Orthorhombic NdFeO3 from first principles

The starting structure is Materials Project mp-20407.

Method
VASP relaxed the atoms and the lattice in PBE+U, with PBE PAW potentials (O, Fe_pv, Nd_3), a 520 eV cutoff, Gaussian smearing of 0.05 eV, U = 5.3 eV on Fe d and 4×3×4 k-points along the computed cell's own vectors. r2SCAN was run once at that geometry, with no U, from the same starting spins. The spins are collinear and spin–orbit coupling is left out, so no moment has an orbital part. An atom's moment is the part within a sphere round it, so the atoms' moments needn't add up to the cell's. In a test, such moments on V to Ni lay typically 0.2 to 0.4 μB from measured ordered moments. In a test, a search of spin orders like the one below ended with antiparallel spins for three in four known antiferromagnets, and with parallel ones for seven in eight ferromagnets.

Computing times, on virtual CPUs of a shared server
Method | k-points | Work | Runs | Total CPU time
PBE+U (VASP) | 4×3×4 | 1 cell of 20 atoms, relaxed | 6 | 1.7 h
r2SCAN (VASP) | 4×3×4 | 1 cell of 20 atoms, fixed geometry | 1 | 55 min
A total includes any relaxation, mostly from another method's geometry, and further runs for band edges, spin states, other properties or references, whose cells and meshes can differ.

The 4f electrons of Nd are frozen in the core, as in Nd³⁺, so no computed moment includes theirs. By Hund's rules the free ion has 3.27 μB, from spin and orbit together, and a crystal's field can lower that. The PBE+U formation energy is against the pure elements, each relaxed by the same method but with no U on Fe. It includes the fitted corrections of Wang et al. (2021) that the Materials Project uses: −0.687 eV for each O and −2.256 eV for each Fe. In a test on known compounds, such values lay typically 0.05 eV per atom from measured enthalpies, and over 0.18 in one case of ten. It doesn't show whether the crystal is stable against other compounds.

Structure
The crystal is orthorhombic (Pnma). Its 20-atom cell in fractional coordinates:
a, b, c = 5.671, 7.84, 5.487 Å; α, β, γ = 90°, 90°, 90°
O 0.2948 0.4511 0.7052
O 0.2052 0.5489 0.2052
O 0.7948 0.0489 0.7948
O 0.7052 0.9511 0.2948
O 0.7052 0.5489 0.2948
O 0.7948 0.4511 0.7948
O 0.2052 0.9511 0.2052
O 0.2948 0.0489 0.7052
O 0.473 0.25 0.0918
O 0.027 0.75 0.5918
O 0.973 0.25 0.4082
O 0.527 0.75 0.9082
Fe 0.5 0.5 0
Fe 0 0.5 0.5
Fe 0 0 0.5
Fe 0.5 0 0
Nd 0.9453 0.75 0.0139
Nd 0.5547 0.25 0.5139
Nd 0.4453 0.75 0.4861
Nd 0.0547 0.25 0.9861

Spin moments in μB, without the 4f electrons of Nd, in the same order of atoms:
PBE+U: 0.01 −0.01 0.01 −0.01 0.01 −0.01 0.01 −0.01 0.00 0.00 0.00 0.00 4.22 −4.22 4.22 −4.22 0.00 0.00 0.00 0.00
r2SCAN: 0.01 −0.01 0.01 −0.01 0.01 −0.01 0.01 −0.01 0.00 0.00 0.00 0.00 4.00 −4.00 4.00 −4.00 0.00 0.00 0.00 0.00

Results
Property | Method and value
Net spin moment of the 20-atom cell, without the 4f electrons of Nd | PBE+U gives 0.00 μB, r2SCAN gives 0.00 μB
Formation energy | PBE+U gives −2.824 eV/atom
Volume | PBE+U gives 12.20 Å³ per atom

In PBE+U the state given has antiparallel spins that cancel, and a gap at the computed k-points. Its spins started with sizes of 5 μB on Fe. The crystal was first relaxed from a start with parallel spins, and two other patterns of signs were then tried at that geometry. The lower lay 184 meV per atom of Fe below the first state, so it was relaxed in its turn and is the one given. The first had parallel spins, with a net moment of 20.00 μB for this cell. An order that wasn't tried may lie lower. The relaxation kept the symmetry of the atoms and their starting spins. Any distortions of under 0.02 Å were then averaged out.

Experiment
The measured lattice constant c is 5.4489 Å at 293 K (Streltsov and Ishizawa, 1999; the middle of 3 reports), while PBE+U gives 5.487 Å. The measured lattice constant a is 5.5887 Å at 293 K (Streltsov and Ishizawa, 1999; the middle of 3 reports), while PBE+U gives 5.671 Å. The measured lattice constant b is 7.76 Å at 300 K (Ma et al., 2011; the middle of 3 reports), while PBE+U gives 7.840 Å. The measured magnetic order is antiferromagnetic at 300 K (Nforna et al., 2021). The measured formation enthalpy is −2.824 eV/atom at 298 K (Parida et al., 2002; one of 2 reports; it is an enthalpy at finite temperature), while PBE+U gives −2.824 eV/atom. The measured ordered moment of Nd is 0.9 μB at 1 K (Bartolomé et al., 1997; it includes the orbital moment). The measured ordered moment of Fe is 4.57 μB at 43 K (Koehler et al., 1960; it includes the orbital moment).